Computed properties of Zr4W (I4/m)

Zr4W was modelled from Ta4W (I4/m) by replacing Ta by Zr.

Structure relaxed by r2SCAN in our DFT code. Relaxed separately: the hybrid HSE06 (our DFT code), PBEsol (our DFT code) and the machine-learned potential PET-OMat-S.

Computing times, on virtual CPUs of a shared AMD EPYC server
Method | k-points | One run
r2SCAN (our DFT code) | 12×12×12 | 1.8 min on 1 CPU
r2SCAN (GPAW) | 12×12×12 | not given
PBEsol (our DFT code) | 12×12×12 | 70 s on 1 CPU
r2SCAN+SOC (our DFT code) | 12×12×12 | 2.2 min on 2 CPUs
HSE06 (our DFT code) | 10×10×10 | 42 s on 12 CPUs
PET-OMat-S | n/a | 1.7 s on 1 CPU
One run is the wall time to compute the 5-atom cell from scratch, at fixed geometry with those k-points, plus any analysis of its bands, orbitals and charges, which differs between methods.

HSE06 tends to make a metal's bands too wide and its moments too large, so a GGA is often nearer to measurement. The density of states is a broadened average over interpolated bands, and can be 20% or more from the value at the Fermi level itself.

data_Zr4W
_symmetry_space_group_name_H-M 'I4/m'
_symmetry_Int_Tables_number 87
_cell_length_a 7.928
_cell_length_b 7.928
_cell_length_c 3.442
_cell_angle_alpha 90
_cell_angle_beta 90
_cell_angle_gamma 90
loop_
_atom_site_label
_atom_site_fract_x
_atom_site_fract_y
_atom_site_fract_z
Zr1 0.2267 0.4105 0
W1 0 0 0

Property | r2SCAN | HSE06 | PBEsol | PET-OMat-S
Formation energy (eV/atom) | 0.075 | 0.110 | 0.049 | 0.072
Volume per atom (Å³) | 21.63 | 21.77 | 20.69 | 21.65
Bulk modulus (GPa) | n/a | 97 | 106 | 88
Density of states at E_F (states/eV per atom) | 1.17 | 0.92 | 1.23 | n/a
Shear modulus (GPa) | n/a | 37 | 42 | 24
Debye temperature from elasticity (K) | n/a | 252 | 264 | 203
Highest phonon at Γ (cm⁻¹) | n/a | n/a | 191 | 179

It has no band gap in r2SCAN, and the states at the Fermi level are mainly Zr d. It has none in HSE06 either.

At 0 K, PBEsol finds no imaginary vibration at the zone centre. In r2SCAN it is unstable against its elements.